Ag4In7Sb (R3m)

This crystal was modelled from Au4In7Sb (R3m; itself made from AuIn2 by substitution) by replacing Au by Ag.

Method
The geometry is from PBE (VASP, 500 eV cutoff) under symmetry constraints. Values from the machine-learned potential SevenNet-0 follow a separate relaxation.

Computing times, on virtual CPUs of a shared server
Method | k-points | Work | Runs | Total CPU time
PBE (VASP) | 7×7×7 | 5 cells of 12 atoms, relaxed | 26 | 8.5 h
rSCAN (VASP) | 7×7×7 | 2 cells of 12 atoms, fixed geometry | 12 | 2.9 h
SevenNet-0 | n/a | 5 cells of 12 atoms, relaxed, some with phonons and elastic constants | 392 | 5.3 min
This crystal was computed as one of a series. A total includes any relaxation, mostly from another method's geometry, and further runs for band edges, spin states, other properties or references, whose cells and meshes can differ.

The density of states is a broadened average over interpolated bands, and can be 20% or more from the value at the Fermi level itself.

Structure
The crystal is trigonal (R3m). Its primitive cell in fractional coordinates:
a, b, c = 4.768, 4.768, 15.846 Å; α, β, γ = 98.65°, 98.65°, 60°
In 0.9363 0.9363 0.8088
In 0.1875 0.1875 0.5625
In 0.5613 0.5613 0.684
In 0.4372 0.4372 0.3117
In 0.813 0.813 0.439
In 0.6891 0.6891 0.0673
In 0.0632 0.0632 0.1895
Sb 0.3121 0.3121 0.9364
Ag 0.0002 0.0002 0.0005
Ag 0.2497 0.2497 0.7492
Ag 0.4995 0.4995 0.4984
Ag 0.7509 0.7509 0.2527

Stability
At 0 K, SevenNet-0 finds a vibration that is very soft or unstable.

Properties
Formation energy (eV/atom): PBE gives −0.020, SevenNet-0 gives −0.041
Volume per atom (Å³): PBE gives 25.60, SevenNet-0 gives 25.73
Density of states within 0.4 eV of E_F (states/eV per atom): PBE gives 0.38

It has no band gap in PBE.